Trigonal Cd7Se4Te3 from first principles

Cd7Se4Te3 was built from Pb7Se4Te3 (R3m; itself made from PbSe by substitution) by replacing Pb by Cd.

r2SCAN: meta-GGA DFT (our DFT code), gave the structure
PBEsol: plane-wave DFT (our DFT code), relaxed for itself
MACE-MPA-0: machine-learned potential, relaxed for itself

Computing times, on virtual CPUs of a shared Intel Xeon server
Method | k-points | One run
r2SCAN (our DFT code) | 9×9×9 | 4.7 min on 6 CPUs
r2SCAN (VASP) | 9×9×9 | not given
PBEsol (our DFT code) | 9×9×9 | 4.1 min on 4 CPUs
HISS (our DFT code) | 5×5×5 | 2.5 min on 12 CPUs
HSE06 (our DFT code) | 5×5×5 | 2.4 min on 12 CPUs
MACE-MPA-0 | n/a | under 1 s on 1 CPU
One run is the wall time to compute the 14-atom cell from scratch, at fixed geometry with those k-points, plus any analysis of its bands, orbitals and charges, which differs between methods.

A machine-learned potential finds that this structure, once disturbed, distorts and gains at least 50 meV per atom. The density of states is a broadened average over interpolated bands, and can be 20% or more from the value at the Fermi level itself.

Formation energy (eV/atom): r2SCAN gives −0.530, PBEsol gives −0.372, MACE-MPA-0 gives −0.401
Volume per atom (Å³): r2SCAN gives 25.13, PBEsol gives 24.26, MACE-MPA-0 gives 25.90
Density of states within 0.4 eV of E_F (states/eV per atom): r2SCAN gives 0.22, PBEsol gives 0.29

It has no band gap in r2SCAN, and the states at the Fermi level are mainly Te p.

At 0 K, MACE-MPA-0 finds a vibration that is very soft or unstable.

The crystal is trigonal (R3m). Its primitive cell in extended XYZ format, in Å:
14
Lattice="2.0652 3.577 0 -2.0652 3.577 0 0 -2.3846 23.8161" pbc="T T T"
Se 0 2.385 22.331
Se 0 2.385 11.818
Se 0 0 4.946
Se 0 2.385 1.731
Te 0 4.769 18.895
Te 0 0 15.255
Te 0 4.769 8.38
Cd 0 0 0.144
Cd 0 0 20.759
Cd 0 2.385 17.08
Cd 0 4.769 13.403
Cd 0 0 10.195
Cd 0 2.385 6.535
Cd 0 4.769 3.335